Monoclinic HfAu5 from first principles

The starting structure is a calculated one from the Alexandria database (agm005545542).

Method
The geometry is from r2SCAN (our DFT code, 500 eV cutoff) under symmetry constraints. Values from PBEsol (our DFT code) and the machine-learned potential PET-OMAD-S follow a separate relaxation.

Computing times, on virtual CPUs of a shared AMD EPYC server
Method | k-points | One run
r2SCAN (our DFT code) | 10×10×6 | 2.2 min on 1 CPU
r2SCAN (VASP) | 10×10×6 | not given
PBEsol (our DFT code) | 10×10×6 | 93 s on 1 CPU
TM (VASP) | 10×10×6 | not given
HSE06 (our DFT code) | 10×10×6 | 63 s on 12 CPUs
PET-OMAD-S | n/a | under 1 s on 1 CPU
One run is the wall time to compute the 6-atom cell from scratch, at fixed geometry with those k-points, plus any analysis of its bands, orbitals and charges, which differs between methods.

The density of states is a broadened average over interpolated bands, and can be 20% or more from the value at the Fermi level itself.

Structure
The crystal is monoclinic (C2/m). Its primitive cell in POSCAR format:
HfAu5
1.0
4.6256 -1.9771 0.0497
4.6256 1.9771 0.0497
-1.8474 0 5.8958
Hf Au
1 5
Direct
0 0 0
0 0 0.5
0.3295 0.3295 0.1625
0.6705 0.6705 0.8375
0.344 0.344 0.6742
0.656 0.656 0.3258

Properties
Property | r2SCAN | PBEsol | PET-OMAD-S
Formation energy (eV/atom) | −0.300 | −0.310 | −0.318
Volume per atom (Å³) | 18.03 | 17.52 | 17.47
Bulk modulus (GPa) | n/a | 167 | 155
Density of states at E_F (states/eV per atom) | 0.41 | 0.43 | n/a
Shear modulus (GPa) | n/a | 36 | 28
Debye temperature from elasticity (K) | n/a | 182 | 160
Highest phonon at Γ (cm⁻¹) | n/a | 147 | 146

It has no band gap in r2SCAN, and the states at the Fermi level are mainly Hf d and Au d. It has none in HSE06 either.

Stability
At 0 K, PBEsol finds no imaginary vibration at the zone centre.